Relaxed structures: FeCo9

A uniaxial stress strained FeCo9 along [010]. Positive strain is tensile. Indices refer to the conventional cell of the ordered crystal (Amm2). On the hexagonal axes of the simpler crystal in which Fe and Co aren't told apart, [010] is of the type <11-20>. The atoms and the rest of the lattice relaxed, so that the only stress is the imposed one.

FeCo9 (Amm2), -1% uniaxial strain along [010], spin-polarized, relaxed in PBE:
{"group": "Amm2", "cell": {"a": 4.068, "b": 2.472, "c": 21.707}, "sites": [["Co", "2a", 0, 0, 0.1334], ["Co", "2a", 0, 0, 0.3331], ["Co", "2a", 0, 0, 0.5318], ["Co", "2a", 0, 0, 0.7336], ["Co", "2a", 0, 0, 0.9329], ["Co", "2b", 0.5, 0, 0.267], ["Co", "2b", 0.5, 0, 0.4659], ["Co", "2b", 0.5, 0, 0.6681], ["Co", "2b", 0.5, 0, 0.8669], ["Fe", "2b", 0.5, 0, 0.0673]]}

FeCo9 (Amm2), -2% uniaxial strain along [010], spin-polarized, relaxed in PBE:
{"group": "Amm2", "cell": {"a": 4.074, "b": 2.447, "c": 21.814}, "sites": [["Co", "2a", 0, 0, 0.0676], ["Co", "2a", 0, 0, 0.2668], ["Co", "2a", 0, 0, 0.4688], ["Co", "2a", 0, 0, 0.6673], ["Co", "2a", 0, 0, 0.867], ["Co", "2b", 0.5, 0, 0.1328], ["Co", "2b", 0.5, 0, 0.3314], ["Co", "2b", 0.5, 0, 0.5337], ["Co", "2b", 0.5, 0, 0.7326], ["Fe", "2b", 0.5, 0, 0.9321]]}

FeCo9 (Amm2), -3% uniaxial strain along [010], spin-polarized, relaxed in PBE:
{"group": "Amm2", "cell": {"a": 4.08, "b": 2.422, "c": 21.917}, "sites": [["Co", "2a", 0, 0, 0.068], ["Co", "2a", 0, 0, 0.2671], ["Co", "2a", 0, 0, 0.4692], ["Co", "2a", 0, 0, 0.6677], ["Co", "2a", 0, 0, 0.8673], ["Co", "2b", 0.5, 0, 0.1325], ["Co", "2b", 0.5, 0, 0.331], ["Co", "2b", 0.5, 0, 0.5334], ["Co", "2b", 0.5, 0, 0.7322], ["Fe", "2b", 0.5, 0, 0.9317]]}

FeCo9 (Amm2), -3% uniaxial strain along [010], other dimensions held, spin-polarized, relaxed in PBE:
{"group": "Amm2", "cell": {"a": 4.061, "b": 2.422, "c": 21.603}, "sites": [["Co", "2a", 0, 0, 0.0676], ["Co", "2a", 0, 0, 0.2669], ["Co", "2a", 0, 0, 0.4687], ["Co", "2a", 0, 0, 0.6674], ["Co", "2a", 0, 0, 0.867], ["Co", "2b", 0.5, 0, 0.1327], ["Co", "2b", 0.5, 0, 0.3315], ["Co", "2b", 0.5, 0, 0.5336], ["Co", "2b", 0.5, 0, 0.7325], ["Fe", "2b", 0.5, 0, 0.9322]]}
